Relaxed structures: TaMoS4

The amount of Sb in a sheet of TaMoS4 was varied, by putting it in place of one Mo atom in cells of 36 and 24 atoms. In each cell the atoms and the in-plane lattice relaxed.

Sb substituting for Mo in a sheet of TaMoS4, 16.7% Sb, relaxed in PBEsol (GPAW):
36
Lattice="5.626 -9.8085 0 5.626 9.8085 0 0 0 16.1338" pbc="T T F"
S 6.521 -7.976 6.517
S 6.557 -4.823 6.495
S 9.332 -3.323 6.49
S 3.703 -3.241 6.53
S 6.66 -1.615 6.492
S 3.902 0 6.491
S 9.411 0 6.525
S 6.66 1.615 6.492
S 3.703 3.241 6.53
S 9.332 3.323 6.49
S 6.557 4.823 6.495
S 6.521 7.976 6.517
Mo 7.47 -6.375 8.068
Ta 4.691 -4.875 8.068
Mo 7.49 -3.259 8.068
Ta 4.831 -1.675 8.068
Ta 10.224 -1.729 8.068
Sb 1.879 0 8.068
Mo 7.545 0 8.068
Ta 4.831 1.675 8.068
Ta 10.224 1.729 8.068
Mo 7.49 3.259 8.068
Ta 4.691 4.875 8.068
Mo 7.47 6.375 8.068
S 6.521 -7.976 9.62
S 6.557 -4.823 9.642
S 9.332 -3.323 9.647
S 3.703 -3.241 9.606
S 6.66 -1.615 9.644
S 3.902 0 9.646
S 9.411 0 9.612
S 6.66 1.615 9.644
S 3.703 3.241 9.606
S 9.332 3.323 9.647
S 6.557 4.823 9.642
S 6.521 7.976 9.62

Sb substituting for Mo in a sheet of TaMoS4, 25% Sb, relaxed in PBEsol (GPAW):
24
Lattice="-5.6169 6.654 0 -5.6169 -6.654 0 0 0 16.1338" pbc="T T F"
S -4.723 -4.748 6.506
S -7.545 -3.272 6.519
S -4.611 -1.576 6.485
S -7.386 0 6.499
S -1.812 0 6.526
S -4.611 1.576 6.485
S -7.545 3.272 6.519
S -4.723 4.748 6.506
Ta -6.614 -4.907 8.068
Mo -3.796 -3.176 8.068
Ta -6.452 -1.677 8.068
Sb -9.421 0 8.068
Mo -3.7 0 8.068
Ta -6.452 1.677 8.068
Mo -3.796 3.176 8.068
Ta -6.614 4.907 8.068
S -4.723 -4.748 9.631
S -7.545 -3.272 9.618
S -7.386 0 9.638
S -1.812 0 9.61
S -7.545 3.272 9.618
S -4.723 4.748 9.631
S -4.611 -1.576 9.652
S -4.611 1.576 9.652
